Relaxed structures: SnSSe

A uniaxial stress strained SnSSe along [1-100]. Positive strain is tensile. The atoms and the rest of the lattice relaxed, so that the only stress is the imposed one.

SnSSe (P3m1), -1.2% uniaxial strain along [1-100], relaxed in PBE+D3(BJ) (VASP):
{"group": "Cm", "cell": {"a": 6.424, "b": 3.765, "c": 17.797, "beta": 90.15}, "sites": [["S", "2a", 0.0002, 0, 0.4186], ["S", "2a", 0.166, 0.5, 0.2551], ["S", "2a", 0.167, 0.5, 0.5745], ["Se", "2a", 0.0005, 0, 0.7477], ["Se", "2a", 0.1668, 0.5, 0.912], ["Se", "2a", 0.4993, 0.5, 0.0949], ["Sn", "2a", 0.3331, 0, 0.0036], ["Sn", "2a", 0.3331, 0, 0.337], ["Sn", "2a", 0.334, 0, 0.6566]]}

SnSSe (P3m1), +1.2% uniaxial strain along [1-100], relaxed in PBE+D3(BJ) (VASP):
{"group": "Cm", "cell": {"a": 6.58, "b": 3.745, "c": 17.628, "beta": 90.1}, "sites": [["S", "2a", 0.0001, 0, 0.4188], ["S", "2a", 0.3325, 0, 0.2552], ["S", "2a", 0.3338, 0, 0.5741], ["Se", "2a", 0.0006, 0, 0.7477], ["Se", "2a", 0.3335, 0, 0.9119], ["Se", "2a", 0.4993, 0.5, 0.0952], ["Sn", "2a", 0.1663, 0.5, 0.3372], ["Sn", "2a", 0.1664, 0.5, 0.0037], ["Sn", "2a", 0.1675, 0.5, 0.6563]]}

SnSSe (P3m1), +2.4% uniaxial strain along [1-100], relaxed in PBE+D3(BJ) (VASP):
{"group": "Cm", "cell": {"a": 6.658, "b": 3.737, "c": 17.531, "beta": 90.15}, "sites": [["S", "2a", 0.0001, 0, 0.419], ["S", "2a", 0.3317, 0, 0.2552], ["S", "2a", 0.3342, 0, 0.5738], ["Se", "2a", 0.0011, 0, 0.7476], ["Se", "2a", 0.3337, 0, 0.9118], ["Se", "2a", 0.4986, 0.5, 0.0954], ["Sn", "2a", 0.166, 0.5, 0.3373], ["Sn", "2a", 0.1662, 0.5, 0.0038], ["Sn", "2a", 0.1684, 0.5, 0.6562]]}

SnSSe (P3m1), +2.4% uniaxial strain along [1-100], other dimensions held, relaxed in PBE+D3(BJ) (VASP):
{"group": "Cm", "cell": {"a": 6.658, "b": 3.754, "c": 17.716, "beta": 90.0}, "sites": [["S", "2a", 0.3325, 0, 0.2559], ["S", "2a", 0.334, 0, 0.575], ["S", "2a", 0.5, 0.5, 0.4179], ["Se", "2a", 0.0002, 0, 0.7469], ["Se", "2a", 0.3341, 0, 0.9127], ["Se", "2a", 0.4986, 0.5, 0.0943], ["Sn", "2a", 0.1663, 0.5, 0.3371], ["Sn", "2a", 0.1664, 0.5, 0.0036], ["Sn", "2a", 0.1678, 0.5, 0.6565]]}
